Relaxed structures: Mg4Rh2PtAu

Films of Mg4Rh2PtAu with (10-10) faces were cut to different thicknesses. Each has the bulk's composition, and bare surfaces. Indices refer to the conventional cell of the ordered crystal (R-3m). On the cubic axes of the simpler crystal in which Pt and Au aren't told apart, (10-10) is of the type {211}. The in-plane lattice was held at the bulk's, and all atoms relaxed.

The (10-10) surface of Mg4Rh2PtAu (R-3m), 3.8 Å film, relaxed in r2SCAN:
24
Lattice="4.4248 0 0 0 21.6763 0 0 0 15.5477" pbc="T T F"
Mg 2.212 4.674 6.183
Mg 2.212 21.077 6.209
Mg 2.212 14.984 6.281
Mg 2.212 9.938 6.462
Au 2.212 18.447 6.503
Rh 2.212 2.117 6.922
Pt 2.212 7.358 6.86
Rh 2.212 12.565 7.185
Mg 0 17.158 7.371
Rh 0 19.886 7.637
Mg 0 0.88 7.763
Au 0 3.613 7.774
Mg 0 6.345 7.785
Pt 0 14.451 7.774
Rh 0 9.016 7.911
Mg 0 11.744 8.177
Rh 2.212 16.337 8.363
Rh 2.212 5.108 8.626
Pt 2.212 21.544 8.688
Au 2.212 10.455 9.045
Mg 2.212 18.964 9.086
Mg 2.212 7.825 9.339
Mg 2.212 13.918 9.267
Mg 2.212 2.551 9.364

The (10-10) surface of Mg4Rh2PtAu (R-3m), 3.8 Å film, relaxed in PBEsol:
24
Lattice="4.4128 0 0 0 21.6162 0 0 0 15.5477" pbc="T T F"
Mg 2.206 4.733 6.1
Mg 2.206 21.172 6.08
Mg 2.206 14.749 6.204
Mg 2.206 9.964 6.471
Au 2.206 18.561 6.48
Rh 2.206 2.204 6.993
Pt 2.206 7.399 6.967
Mg 0 17.115 7.117
Rh 2.206 12.501 7.414
Rh 0 19.872 7.61
Mg 0 0.909 7.74
Au 0 3.603 7.774
Mg 0 6.296 7.808
Pt 0 14.411 7.774
Rh 0 8.95 7.938
Rh 2.206 16.32 8.134
Mg 0 11.706 8.431
Rh 2.206 5.002 8.555
Pt 2.206 21.422 8.581
Au 2.206 10.261 9.067
Mg 2.206 18.857 9.077
Mg 2.206 14.073 9.344
Mg 2.206 2.472 9.448
Mg 2.206 7.649 9.468

The (10-10) surface of Mg4Rh2PtAu (R-3m), 5.1 Å film, relaxed in r2SCAN:
32
Lattice="4.4248 0 0 0 21.6763 0 0 0 16.8216" pbc="T T F"
Mg 2.212 4.654 6.432
Mg 2.212 9.976 6.478
Mg 2.212 15.307 6.457
Rh 2.212 12.741 6.595
Mg 2.212 20.979 6.636
Pt 2.212 7.372 6.744
Rh 2.212 2.043 6.789
Au 2.212 18.322 6.779
Mg 0 17.063 7.523
Mg 0 6.38 7.622
Mg 0 11.726 7.569
Pt 0 14.391 7.626
Au 0 3.632 7.699
Mg 0 0.909 7.782
Rh 0 9.107 7.839
Rh 0 19.906 7.879
Rh 2.212 16.221 8.943
Rh 2.212 5.344 8.982
Mg 2.212 13.542 9.04
Au 2.212 10.819 9.123
Pt 2.212 0.06 9.196
Mg 2.212 8.071 9.199
Mg 2.212 2.725 9.253
Mg 2.212 19.064 9.298
Rh 0 12.408 10.033
Au 0 17.805 10.042
Pt 0 7.079 10.077
Rh 0 1.71 10.227
Mg 0 15.149 10.186
Mg 0 4.475 10.344
Mg 0 9.797 10.39
Mg 0 20.82 10.364

The (10-10) surface of Mg4Rh2PtAu (R-3m), 5.1 Å film, relaxed in PBEsol:
32
Lattice="4.4128 0 0 0 21.6162 0 0 0 16.8216" pbc="T T F"
Mg 2.206 9.94 6.413
Mg 2.206 4.636 6.453
Mg 2.206 15.272 6.452
Mg 2.206 20.911 6.615
Rh 2.206 12.718 6.688
Pt 2.206 7.365 6.767
Au 2.206 18.27 6.801
Rh 2.206 2.049 6.907
Mg 0 11.65 7.469
Mg 0 17.005 7.507
Mg 0 6.342 7.607
Pt 0 14.337 7.649
Mg 0 0.873 7.715
Au 0 3.617 7.775
Rh 0 9.051 7.816
Rh 0 19.827 7.879
Rh 2.206 16.2 8.942
Rh 2.206 5.36 9.006
Au 2.206 10.794 9.047
Mg 2.206 13.538 9.106
Pt 2.206 0.074 9.172
Mg 2.206 8.069 9.214
Mg 2.206 19.022 9.315
Mg 2.206 2.761 9.353
Rh 0 12.362 9.915
Au 0 17.757 10.021
Rh 0 1.693 10.133
Pt 0 7.045 10.055
Mg 0 15.116 10.207
Mg 0 4.471 10.408
Mg 0 9.775 10.368
Mg 0 20.755 10.369

The (10-10) surface of Mg4Rh2PtAu (R-3m), 6.4 Å film, relaxed in r2SCAN:
40
Lattice="4.4248 0 0 0 21.6763 0 0 0 18.0954" pbc="T T F"
Mg 2.212 10.014 6.39
Mg 2.212 15.359 6.431
Mg 2.212 21.005 6.434
Mg 2.212 4.712 6.506
Au 2.212 18.275 6.539
Rh 2.212 12.728 6.633
Rh 2.212 2.021 6.759
Pt 2.212 7.396 6.77
Pt 0 14.475 7.624
Rh 0 19.934 7.592
Au 0 3.672 7.738
Rh 0 9.122 7.687
Mg 0 11.796 7.708
Mg 0 17.161 7.665
Mg 0 0.939 7.807
Mg 0 6.439 7.871
Pt 2.212 0 9.048
Au 2.212 10.838 9.048
Mg 2.212 13.566 8.959
Rh 2.212 16.285 8.965
Mg 2.212 19.017 8.962
Mg 2.212 2.659 9.134
Rh 2.212 5.391 9.13
Mg 2.212 8.111 9.136
Mg 0 15.237 10.224
Mg 0 20.737 10.288
Mg 0 4.515 10.43
Mg 0 9.881 10.387
Rh 0 12.554 10.409
Au 0 18.004 10.358
Rh 0 1.742 10.504
Pt 0 7.201 10.472
Pt 2.212 14.28 11.325
Rh 2.212 19.655 11.337
Rh 2.212 8.948 11.462
Au 2.212 3.402 11.556
Mg 2.212 16.964 11.589
Mg 2.212 0.671 11.662
Mg 2.212 6.317 11.664
Mg 2.212 11.662 11.706

The (10-10) surface of Mg4Rh2PtAu (R-3m), 6.4 Å film, relaxed in PBEsol:
40
Lattice="4.4128 0 0 0 21.6162 0 0 0 18.0954" pbc="T T F"
Mg 2.206 10.002 6.377
Mg 2.206 15.334 6.421
Mg 2.206 20.956 6.424
Mg 2.206 4.707 6.497
Au 2.206 18.236 6.535
Rh 2.206 12.709 6.646
Rh 2.206 2.027 6.775
Pt 2.206 7.394 6.769
Pt 0 14.43 7.621
Rh 0 19.872 7.596
Au 0 3.658 7.745
Rh 0 9.084 7.687
Mg 0 11.757 7.708
Mg 0 17.116 7.662
Mg 0 0.935 7.804
Mg 0 6.416 7.873
Pt 2.206 0 9.048
Au 2.206 10.808 9.048
Mg 2.206 13.53 8.963
Rh 2.206 16.24 8.969
Mg 2.206 18.958 8.953
Mg 2.206 2.659 9.142
Rh 2.206 5.377 9.126
Mg 2.206 8.086 9.132
Mg 0 15.2 10.223
Mg 0 20.682 10.291
Mg 0 4.501 10.434
Mg 0 9.859 10.387
Rh 0 12.532 10.409
Au 0 17.958 10.351
Rh 0 1.744 10.499
Pt 0 7.187 10.475
Pt 2.206 14.223 11.326
Rh 2.206 19.589 11.32
Rh 2.206 8.908 11.45
Au 2.206 3.38 11.56
Mg 2.206 16.909 11.599
Mg 2.206 0.661 11.671
Mg 2.206 6.283 11.674
Mg 2.206 11.614 11.718
